Relaxed structures: MgNiN

Films of MgNiN with (110) faces were cut to different thicknesses. Each has the bulk's composition, and bare surfaces. Indices refer to the conventional cell of the ordered crystal (P4/mmm). The in-plane lattice was held at the bulk's, and all atoms relaxed.

MgNiN (P4/mmm), spin-polarized, relaxed in PBEsol:
{"group": "P4/mmm", "cell": {"a": 3.108, "c": 3.54}, "sites": [["Mg", "1a", 0, 0, 0], ["N", "1c", 0.5, 0.5, 0], ["Ni", "1d", 0.5, 0.5, 0.5]]}

MgNiN (P4/mmm), spin-polarized, relaxed in r2SCAN:
{"group": "P4/mmm", "cell": {"a": 3.103, "c": 3.571}, "sites": [["Mg", "1a", 0, 0, 0], ["N", "1c", 0.5, 0.5, 0], ["Ni", "1d", 0.5, 0.5, 0.5]]}

The (110) surface of MgNiN (P4/mmm), 6.6 Å film, spin-polarized, relaxed in PBEsol:
9
Lattice="3.5397 0 0 0 4.3954 0 0 0 17.395" pbc="T T F"
N 0 0 6.403
Ni 1.77 0 6.448
Mg 0 2.198 6.555
Mg 0 0 8.698
N 0 2.198 8.698
Ni 1.77 2.198 8.698
Mg 0 2.198 10.84
Ni 1.77 0 10.947
N 0 0 10.992

The (110) surface of MgNiN (P4/mmm), 6.6 Å film, spin-polarized, relaxed in r2SCAN (doubtful):
9
Lattice="3.5708 0 0 0 4.3884 0 0 0 17.395" pbc="T T F"
N 0 0 6.408
Ni 1.785 0 6.463
Mg 0 2.194 6.561
Mg 0 0 8.698
N 0 2.194 8.698
Ni 1.785 2.194 8.698
Mg 0 2.194 10.834
Ni 1.785 0 10.932
N 0 0 10.987

The (110) surface of MgNiN (P4/mmm), 8.8 Å film, spin-polarized, relaxed in PBEsol:
12
Lattice="3.5397 0 0 0 4.3954 0 0 0 19.5926" pbc="T T F"
N 0 0 6.399
Ni 1.77 0 6.448
Mg 0 2.198 6.56
Mg 0 0 8.68
N 0 2.198 8.713
Ni 1.77 2.198 8.705
N 0 0 10.88
Ni 1.77 0 10.888
Mg 0 2.198 10.912
Mg 0 0 13.033
Ni 1.77 2.198 13.145
N 0 2.198 13.194

The (110) surface of MgNiN (P4/mmm), 8.8 Å film, spin-polarized, relaxed in r2SCAN (doubtful):
12
Lattice="3.5708 0 0 0 4.3884 0 0 0 19.5926" pbc="T T F"
N 0 0 6.405
Ni 1.785 0 6.453
Mg 0 2.194 6.575
Mg 0 0 8.679
N 0 2.194 8.712
Ni 1.785 2.194 8.751
Ni 1.785 0 10.842
N 0 0 10.88
Mg 0 2.194 10.913
Mg 0 0 13.017
Ni 1.785 2.194 13.14
N 0 2.194 13.187

The (110) surface of MgNiN (P4/mmm), 11.0 Å film, spin-polarized, relaxed in PBEsol:
15
Lattice="3.5397 0 0 0 4.3954 0 0 0 21.7901" pbc="T T F"
N 0 0 6.405
Ni 1.77 0 6.453
Mg 0 2.198 6.561
Mg 0 0 8.686
N 0 2.198 8.708
Ni 1.77 2.198 8.706
N 0 0 10.895
Ni 1.77 0 10.895
Mg 0 2.198 10.895
Mg 0 0 13.104
N 0 2.198 13.082
Ni 1.77 2.198 13.084
Mg 0 2.198 15.229
Ni 1.77 0 15.337
N 0 0 15.385

The (110) surface of MgNiN (P4/mmm), 11.0 Å film, spin-polarized, relaxed in r2SCAN (doubtful):
15
Lattice="3.5708 0 0 0 4.3884 0 0 0 21.7901" pbc="T T F"
N 0 0 6.412
Ni 1.785 0 6.461
Mg 0 2.194 6.576
Mg 0 0 8.69
N 0 2.194 8.71
Ni 1.785 2.194 8.734
N 0 0 10.895
Ni 1.785 0 10.895
Mg 0 2.194 10.895
Mg 0 0 13.1
N 0 2.194 13.08
Ni 1.785 2.194 13.056
Mg 0 2.194 15.215
Ni 1.785 0 15.329
N 0 0 15.378

The (110) surface of MgNiN (P4/mmm), 13.2 Å film, spin-polarized, relaxed in PBEsol:
18
Lattice="3.5397 0 0 0 4.3954 0 0 0 23.9876" pbc="T T F"
N 0 0 6.405
Ni 1.77 0 6.453
Mg 0 2.198 6.564
Mg 0 0 8.686
N 0 2.198 8.711
Ni 1.77 2.198 8.708
N 0 0 10.893
Ni 1.77 0 10.895
Mg 0 2.198 10.898
Mg 0 0 13.089
N 0 2.198 13.095
Ni 1.77 2.198 13.093
N 0 0 15.277
Ni 1.77 0 15.28
Mg 0 2.198 15.301
Mg 0 0 17.424
Ni 1.77 2.198 17.535
N 0 2.198 17.582

The (110) surface of MgNiN (P4/mmm), 13.2 Å film, spin-polarized, relaxed in r2SCAN (doubtful):
18
Lattice="3.5708 0 0 0 4.3884 0 0 0 23.9876" pbc="T T F"
N 0 0 6.416
Ni 1.785 0 6.467
Mg 0 2.194 6.578
Mg 0 0 8.692
N 0 2.194 8.714
Ni 1.785 2.194 8.732
N 0 0 10.893
Ni 1.785 0 10.893
Mg 0 2.194 10.901
Mg 0 0 13.086
N 0 2.194 13.094
Ni 1.785 2.194 13.094
N 0 0 15.274
Ni 1.785 0 15.256
Mg 0 2.194 15.296
Mg 0 0 17.41
Ni 1.785 2.194 17.521
N 0 2.194 17.572
